Relaxed structures: DyCu2Si2

A uniaxial stress strained DyCu2Si2 along [001]. Positive strain is tensile. The atoms and the rest of the lattice relaxed, so that the only stress is the imposed one.

DyCu2Si2 (I4/mmm), spin-polarized, relaxed in PBEsol (VASP):
{"group": "I4/mmm", "cell": {"a": 3.925, "c": 9.934}, "sites": [["Cu", "4d", 0, 0.5, 0.25], ["Dy", "2a", 0, 0, 0], ["Si", "4e", 0, 0, 0.3823]]}

DyCu2Si2 (I4/mmm), -1% uniaxial strain along [001], spin-polarized, relaxed in PBEsol (VASP):
{"group": "I4/mmm", "cell": {"a": 3.938, "c": 9.834}, "sites": [["Cu", "4d", 0, 0.5, 0.25], ["Dy", "2a", 0, 0, 0], ["Si", "4e", 0, 0, 0.3817]]}

DyCu2Si2 (I4/mmm), +1% uniaxial strain along [001], spin-polarized, relaxed in PBEsol (VASP):
{"group": "I4/mmm", "cell": {"a": 3.913, "c": 10.033}, "sites": [["Cu", "4d", 0, 0.5, 0.25], ["Dy", "2a", 0, 0, 0], ["Si", "4e", 0, 0, 0.3829]]}

DyCu2Si2 (I4/mmm), +2% uniaxial strain along [001], spin-polarized, relaxed in PBEsol (VASP):
{"group": "I4/mmm", "cell": {"a": 3.897, "c": 10.132}, "sites": [["Cu", "4d", 0, 0.5, 0.25], ["Dy", "2a", 0, 0, 0], ["Si", "4e", 0, 0, 0.3835]]}

DyCu2Si2 (I4/mmm), +2% uniaxial strain along [001], other dimensions held, spin-polarized, relaxed in PBEsol (VASP):
{"group": "I4/mmm", "cell": {"a": 3.925, "c": 10.132}, "sites": [["Cu", "4d", 0, 0.5, 0.25], ["Dy", "2a", 0, 0, 0], ["Si", "4e", 0, 0, 0.3831]]}
